Relaxed structures: PbTiO3

Biaxial strain was applied to PbTiO3 in the (100) plane. Positive strain is tensile. The atoms and the rest of the lattice relaxed, so that the only stress is the imposed one.

PbTiO3 (P4mm), -2.4% biaxial strain in the (100) plane, relaxed in PBE (VASP):
{"group": "Pmm2", "cell": {"a": 3.75, "b": 3.912, "c": 4.646}, "sites": [["O", "1b", 0, 0.5, 0.5204], ["O", "1c", 0.5, 0, 0.5036], ["O", "1d", 0.5, 0.5, 0.0268], ["Pb", "1a", 0, 0, 0.8549], ["Ti", "1d", 0.5, 0.5, 0.4041]]}

PbTiO3 (P4mm), -1.2% biaxial strain in the (100) plane, relaxed in PBE (VASP):
{"group": "Pmm2", "cell": {"a": 3.796, "b": 3.876, "c": 4.703}, "sites": [["O", "1b", 0, 0.5, 0.5165], ["O", "1c", 0.5, 0, 0.5085], ["O", "1d", 0.5, 0.5, 0.0313], ["Pb", "1a", 0, 0, 0.8501], ["Ti", "1d", 0.5, 0.5, 0.4034]]}

PbTiO3 (P4mm), +1.2% biaxial strain in the (100) plane, relaxed in PBE (VASP):
{"group": "Pmm2", "cell": {"a": 3.809, "b": 3.888, "c": 4.817}, "sites": [["O", "1b", 0, 0.5, 0.4827], ["O", "1c", 0.5, 0, 0.49], ["O", "1d", 0.5, 0.5, 0.9599], ["Pb", "1a", 0, 0, 0.1596], ["Ti", "1d", 0.5, 0.5, 0.598]]}

PbTiO3 (P4mm), +2.4% biaxial strain in the (100) plane, relaxed in PBE (VASP):
{"group": "Pmm2", "cell": {"a": 3.778, "b": 3.934, "c": 4.874}, "sites": [["O", "1b", 0, 0.5, 0.4788], ["O", "1c", 0.5, 0, 0.4926], ["O", "1d", 0.5, 0.5, 0.9555], ["Pb", "1a", 0, 0, 0.1647], ["Ti", "1d", 0.5, 0.5, 0.5986]]}

PbTiO3 (P4mm), +2.4% biaxial strain in the (100) plane, other dimensions held, relaxed in PBE (VASP):
{"group": "Pmm2", "cell": {"a": 3.842, "b": 3.934, "c": 4.874}, "sites": [["O", "1b", 0, 0.5, 0.4822], ["O", "1c", 0.5, 0, 0.4893], ["O", "1d", 0.5, 0.5, 0.9529], ["Pb", "1a", 0, 0, 0.1687], ["Ti", "1d", 0.5, 0.5, 0.5972]]}
